Relaxed structures: Mg2CdSe2Te

Films of Mg2CdSe2Te with (100) faces were cut to different thicknesses. Each has the bulk's composition, and bare surfaces. Indices refer to the conventional cell of the ordered crystal (Cmc21). The in-plane lattice was held at the bulk's, and all atoms relaxed.

The (100) surface of Mg2CdSe2Te (Cmc21), 6.5 Å film, relaxed in HSE06 (VASP):
12
Lattice="7.535 0 0 0 7.0891 0 0 0 17.6345" pbc="T T F"
Se 5.138 0.991 6.433
Se 2.397 4.536 6.433
Mg 4.53 3.352 6.922
Mg 3.005 6.897 6.922
Cd 6.132 0.366 8.817
Te 1.393 1.013 8.817
Cd 1.403 3.91 8.817
Te 6.142 4.557 8.817
Mg 4.53 3.352 10.713
Mg 3.005 6.897 10.713
Se 5.138 0.991 11.201
Se 2.397 4.536 11.201

The (100) surface of Mg2CdSe2Te (Cmc21), 6.5 Å film, relaxed in PBEsol (VASP):
12
Lattice="7.506 0 0 0 7.0687 0 0 0 17.6345" pbc="T T F"
Se 5.15 0.983 6.434
Se 2.356 4.517 6.434
Mg 4.491 3.331 6.96
Mg 3.015 6.866 6.96
Cd 6.1 0.376 8.817
Te 1.374 1.033 8.817
Cd 1.406 3.91 8.817
Te 6.132 4.567 8.817
Mg 4.491 3.331 10.675
Mg 3.015 6.866 10.675
Se 5.15 0.983 11.201
Se 2.356 4.517 11.201

The (100) surface of Mg2CdSe2Te (Cmc21), 6.5 Å film, relaxed in r2SCAN (VASP):
12
Lattice="7.5246 0 0 0 7.0864 0 0 0 17.6345" pbc="T T F"
Se 5.129 0.989 6.425
Se 2.395 4.532 6.425
Mg 4.531 3.352 6.916
Mg 2.993 6.896 6.916
Cd 6.113 0.367 8.817
Te 1.385 1.012 8.817
Cd 1.412 3.91 8.817
Te 6.14 4.555 8.817
Mg 4.531 3.352 10.719
Mg 2.993 6.896 10.719
Se 5.129 0.989 11.209
Se 2.395 4.532 11.209

The (100) surface of Mg2CdSe2Te (Cmc21), 13.0 Å film, relaxed in HSE06 (VASP):
24
Lattice="7.535 0 0 0 7.0891 0 0 0 24.157" pbc="T T F"
Se 5.107 0.94 6.385
Se 2.428 4.485 6.385
Mg 4.517 3.276 6.981
Mg 3.018 6.821 6.981
Cd 6.164 0.265 8.699
Cd 1.371 3.81 8.699
Te 1.376 0.956 8.823
Te 6.159 4.501 8.823
Se 5.003 1.02 11.031
Se 2.532 4.565 11.031
Mg 2.607 0.063 11.171
Mg 4.928 3.608 11.171
Mg 6.375 0.063 12.986
Mg 1.16 3.608 12.986
Se 1.236 1.02 13.126
Se 6.299 4.565 13.126
Te 5.144 0.956 15.334
Te 2.391 4.501 15.334
Cd 2.397 0.265 15.458
Cd 5.138 3.81 15.458
Mg 0.749 3.276 17.176
Mg 6.786 6.821 17.176
Se 1.339 0.94 17.772
Se 6.196 4.485 17.772

The (100) surface of Mg2CdSe2Te (Cmc21), 13.0 Å film, relaxed in PBEsol (VASP):
24
Lattice="7.506 0 0 0 7.0687 0 0 0 24.157" pbc="T T F"
Se 5.112 0.928 6.404
Se 2.394 4.462 6.404
Mg 4.463 3.238 7.066
Mg 3.043 6.773 7.066
Cd 6.146 0.268 8.709
Cd 1.36 3.802 8.709
Te 1.36 0.973 8.852
Te 6.146 4.507 8.852
Se 4.991 1.024 11.013
Se 2.515 4.559 11.013
Mg 2.599 0.071 11.185
Mg 4.907 3.606 11.185
Mg 6.352 0.071 12.972
Mg 1.154 3.606 12.972
Se 1.238 1.024 13.144
Se 6.267 4.559 13.144
Te 5.113 0.973 15.305
Te 2.393 4.507 15.305
Cd 2.393 0.268 15.448
Cd 5.113 3.802 15.448
Mg 0.71 3.238 17.091
Mg 6.795 6.773 17.091
Se 1.359 0.928 17.753
Se 6.147 4.462 17.753

The (100) surface of Mg2CdSe2Te (Cmc21), 13.0 Å film, relaxed in r2SCAN (VASP):
24
Lattice="7.5246 0 0 0 7.0864 0 0 0 24.157" pbc="T T F"
Se 5.103 0.939 6.38
Se 2.421 4.482 6.38
Mg 4.51 3.273 6.976
Mg 3.015 6.816 6.976
Cd 6.151 0.269 8.702
Cd 1.374 3.813 8.702
Te 1.375 0.956 8.82
Te 6.15 4.5 8.82
Se 4.995 1.02 11.038
Se 2.53 4.564 11.038
Mg 2.603 0.061 11.17
Mg 4.921 3.604 11.17
Mg 6.366 0.061 12.987
Mg 1.159 3.604 12.987
Se 1.233 1.02 13.119
Se 6.292 4.564 13.119
Te 5.137 0.956 15.337
Te 2.387 4.5 15.337
Cd 2.389 0.269 15.455
Cd 5.136 3.813 15.455
Mg 0.747 3.273 17.181
Mg 6.777 6.816 17.181
Se 1.341 0.939 17.777
Se 6.184 4.482 17.777

The (100) surface of Mg2CdSe2Te (Cmc21), 19.6 Å film, relaxed in HSE06 (VASP):
36
Lattice="7.535 0 0 0 7.0891 0 0 0 30.6795" pbc="T T F"
Se 5.109 0.915 6.367
Se 2.426 4.459 6.367
Mg 4.517 3.252 6.953
Mg 3.018 6.797 6.953
Cd 6.159 0.244 8.688
Cd 1.376 3.788 8.688
Te 1.373 0.934 8.789
Te 6.162 4.479 8.789
Se 4.999 0.997 11.022
Se 2.536 4.541 11.022
Mg 2.603 0.04 11.132
Mg 4.932 3.584 11.132
Mg 6.359 0.047 12.996
Mg 1.176 3.592 12.996
Se 1.215 1.007 13.068
Se 6.32 4.552 13.068
Cd 2.388 0.215 15.34
Te 5.124 0.931 15.34
Cd 5.147 3.76 15.34
Te 2.411 4.475 15.34
Se 1.215 1.007 17.611
Se 6.32 4.552 17.611
Mg 6.359 0.047 17.684
Mg 1.176 3.592 17.684
Mg 2.603 0.04 19.548
Mg 4.932 3.584 19.548
Se 4.999 0.997 19.657
Se 2.536 4.541 19.657
Te 1.373 0.934 21.89
Te 6.162 4.479 21.89
Cd 6.159 0.244 21.991
Cd 1.376 3.788 21.991
Mg 4.517 3.252 23.726
Mg 3.018 6.797 23.726
Se 5.109 0.915 24.312
Se 2.426 4.459 24.312

The (100) surface of Mg2CdSe2Te (Cmc21), 19.6 Å film, relaxed in PBEsol (VASP):
36
Lattice="7.506 0 0 0 7.0687 0 0 0 30.6795" pbc="T T F"
Se 5.116 0.9 6.408
Se 2.39 4.435 6.408
Mg 4.464 3.213 7.055
Mg 3.042 6.747 7.055
Cd 6.14 0.247 8.723
Cd 1.366 3.781 8.723
Te 1.356 0.949 8.833
Te 6.15 4.484 8.833
Se 4.988 0.996 11.03
Se 2.518 4.531 11.03
Mg 2.594 0.044 11.159
Mg 4.912 3.579 11.159
Mg 6.335 0.051 13.009
Mg 1.171 3.585 13.009
Se 1.216 1.007 13.099
Se 6.29 4.542 13.099
Cd 2.388 0.213 15.34
Te 5.091 0.944 15.34
Cd 5.118 3.748 15.34
Te 2.415 4.478 15.34
Se 1.216 1.007 17.581
Se 6.29 4.542 17.581
Mg 6.335 0.051 17.671
Mg 1.171 3.585 17.671
Mg 2.594 0.044 19.52
Mg 4.912 3.579 19.52
Se 4.988 0.996 19.65
Se 2.518 4.531 19.65
Te 1.356 0.949 21.846
Te 6.15 4.484 21.846
Cd 6.14 0.247 21.957
Cd 1.366 3.781 21.957
Mg 4.464 3.213 23.625
Mg 3.042 6.747 23.625
Se 5.116 0.9 24.271
Se 2.39 4.435 24.271

The (100) surface of Mg2CdSe2Te (Cmc21), 19.6 Å film, relaxed in r2SCAN (VASP):
36
Lattice="7.5246 0 0 0 7.0864 0 0 0 30.6795" pbc="T T F"
Se 5.105 0.911 6.361
Se 2.419 4.454 6.361
Mg 4.511 3.247 6.947
Mg 3.014 6.79 6.947
Cd 6.145 0.245 8.691
Cd 1.38 3.789 8.691
Te 1.371 0.932 8.786
Te 6.153 4.476 8.786
Se 4.991 0.999 11.027
Se 2.533 4.542 11.027
Mg 2.6 0.04 11.132
Mg 4.925 3.583 11.132
Mg 6.353 0.047 12.994
Mg 1.172 3.59 12.994
Se 1.214 1.01 13.065
Se 6.311 4.553 13.065
Cd 2.385 0.219 15.34
Te 5.121 0.932 15.34
Cd 5.139 3.763 15.34
Te 2.403 4.475 15.34
Se 1.214 1.01 17.615
Se 6.311 4.553 17.615
Mg 6.353 0.047 17.686
Mg 1.172 3.59 17.686
Mg 2.6 0.04 19.548
Mg 4.925 3.583 19.548
Se 4.991 0.999 19.652
Se 2.533 4.542 19.652
Te 1.371 0.932 21.893
Te 6.153 4.476 21.893
Cd 6.145 0.245 21.989
Cd 1.38 3.789 21.989
Mg 4.511 3.247 23.732
Mg 3.014 6.79 23.732
Se 5.105 0.911 24.319
Se 2.419 4.454 24.319
